Relaxed structures: PtCu2Te6

In PtCu2Te6, every Pt atom was replaced by Pd or Ir. Each began in the structure of PtCu2Te6, and the atoms and the lattice relaxed within its symmetry.

PtCu2Te6 (P-31m), relaxed in PBEsol (VASP):
{"group": "P-31m", "cell": {"a": 6.902, "c": 5.084}, "sites": [["Cu", "2c", "1/3", "2/3", 0], ["Pt", "1a", 0, 0, 0], ["Te", "6k", 0, 0.3324, 0.2702]]}

PdCu2Te6 (P-31m), unstable to distortion according to a learned potential, relaxed in PBEsol (VASP):
{"group": "P-31m", "cell": {"a": 6.903, "c": 5.042}, "sites": [["Cu", "2c", "1/3", "2/3", 0], ["Pd", "1a", 0, 0, 0], ["Te", "6k", 0, 0.3345, 0.272]]}

IrCu2Te6 (P-31m), unstable to distortion according to a learned potential, relaxed in PBEsol (VASP):
{"group": "P-31m", "cell": {"a": 6.857, "c": 5.126}, "sites": [["Cu", "2c", "1/3", "2/3", 0], ["Ir", "1a", 0, 0, 0], ["Te", "6k", 0, 0.3273, 0.2682]]}
